Pt2Cu3Au3 (P2/m)

Pt2Cu3Au3 was built from PtAu3 (R-3m) by making a 1 + 1 superlattice of Au and Cu (11-20) planes ({110} on the underlying cubic axes).

How was it computed?
r2SCAN: meta-GGA DFT (VASP), gave the structure
PBEsol: plane-wave DFT (VASP), relaxed for itself
PET-OMAD-S: machine-learned potential, relaxed for itself

Computing times, on virtual CPUs of a shared Intel Xeon server
Method | k-points | One run
r2SCAN (VASP) | 14×8×4 | 3 min on 12 CPUs
PBEsol (VASP) | 14×8×4 | 2.8 min on 4 CPUs
OFR2 (VASP) | 14×8×4 | 1.9 min on 8 CPUs
r2SCAN+rVV10 (VASP) | 14×8×4 | 7.8 min on 8 CPUs
PET-OMAD-S | n/a | under 1 s on 1 CPU
One run is the wall time to compute the 8-atom cell from scratch, at fixed geometry with those k-points, plus any analysis of its bands, orbitals and charges, which differs between methods.

The density of states is a broadened average over interpolated bands, and can be 20% or more from the value at the Fermi level itself.

What does the calculation predict?
Property | r2SCAN | PBEsol | PET-OMAD-S
Formation energy (eV/atom) | −0.092 | −0.083 | −0.073
Volume per atom (Å³) | 14.78 | 14.44 | 14.43
Bulk modulus (GPa) | n/a | n/a | 183
Density of states within 0.4 eV of E_F (states/eV per atom) | 0.35 | 0.36 | n/a

It has no band gap in r2SCAN.

What is known of its stability?
At 0 K, PET-OMAD-S finds no imaginary vibration in a supercell of 64 atoms.

Where are the atoms?
The crystal is monoclinic (P2/m). Its primitive cell in JSON:
{"lattice_angstrom": [[0.0, 0.0, -2.7876], [0.9566, -4.5951, 0.0], [-9.2763, 0.2299, 0.0]], "species": ["Pt", "Pt", "Cu", "Cu", "Cu", "Au", "Au", "Au"], "fractional": [[0.0, 0.0, 0.0], [0.5, 0.5, 0.0], [0.0, 0.5, 0.5], [0.0, 0.7714, 0.2438], [0.0, 0.2286, 0.7562], [0.5, 0.0, 0.5], [0.5, 0.2841, 0.2607], [0.5, 0.7159, 0.7393]]}